Crystal record: InGa4As2N2Sb (Cm)

This crystal was modelled from InGa4As4Sb (Cm; itself made from GaAs by substitution) by replacing 50% of the As by N in an ordered pattern.

How was it computed?
r2SCAN: meta-GGA DFT (our DFT code), gave the structure
PBEsol: plane-wave DFT (our DFT code), relaxed for itself
PET-OMAD-S: machine-learned potential, relaxed for itself

Computing times, on virtual CPUs of a shared AMD EPYC server
Method | k-points | One run
r2SCAN (our DFT code) | 8×8×8 | 4.2 min on 2 CPUs
r2SCAN (VASP) | 8×8×8 | not given
PBEsol (our DFT code) | 8×8×8 | 3.4 min on 1 CPU
r2SCAN+SOC (our DFT code) | 8×8×8 | 3.6 min on 6 CPUs
SCAN+rVV10 (VASP) | 8×8×8 | not given
HSE06 (our DFT code) | 8×8×8 | 2.6 min on 16 CPUs
HSE12 (our DFT code) | 8×8×8 | 2.3 min on 16 CPUs
PET-OMAD-S | n/a | under 1 s on 1 CPU
One run is the wall time to compute the 10-atom cell from scratch, at fixed geometry with those k-points, plus any analysis of its bands, orbitals and charges, which differs between methods.

The density of states is a broadened average over interpolated bands, and can be 20% or more from the value at the Fermi level itself.

What does the calculation predict?
Property | r2SCAN | PBEsol | PET-OMAD-S
Formation energy (eV/atom) | −0.208 | −0.124 | −0.138
Volume per atom (Å³) | 19.49 | 19.32 | 19.27
Bulk modulus (GPa) | n/a | n/a | 81
Density of states within 0.4 eV of E_F (states/eV per atom) | 0.09 | 0.10 | n/a

It has no band gap in r2SCAN. It has none in HSE06 or HSE12 either.

What is known of its stability?
At 0 K, PET-OMAD-S finds no imaginary vibration in a supercell of 40 atoms. Its r2SCAN energy of mixing from InGa4As4Sb and InGa4N4Sb in the Cm structure is +73 meV/atom.

Where are the atoms?
The crystal is monoclinic (Cm). Its primitive cell in JSON:
{"lattice_angstrom": [[0.0, -3.7926, 0.0], [-6.3401, 1.8963, 0.0369], [-1.6816, 1.8963, -8.0951]], "species": ["Ga", "Ga", "Ga", "Ga", "N", "N", "As", "As", "In", "Sb"], "fractional": [[0.9607, 0.9687, 0.9526], [0.8125, 0.3609, 0.264], [0.6244, 0.8568, 0.392], [0.2257, 0.6505, 0.8009], [0.799, 0.1358, 0.4623], [0.3911, 0.942, 0.8401], [0.6086, 0.576, 0.6412], [0.9977, 0.7557, 0.2397], [0.3854, 0.1693, 0.6015], [0.195, 0.3342, 0.0557]]}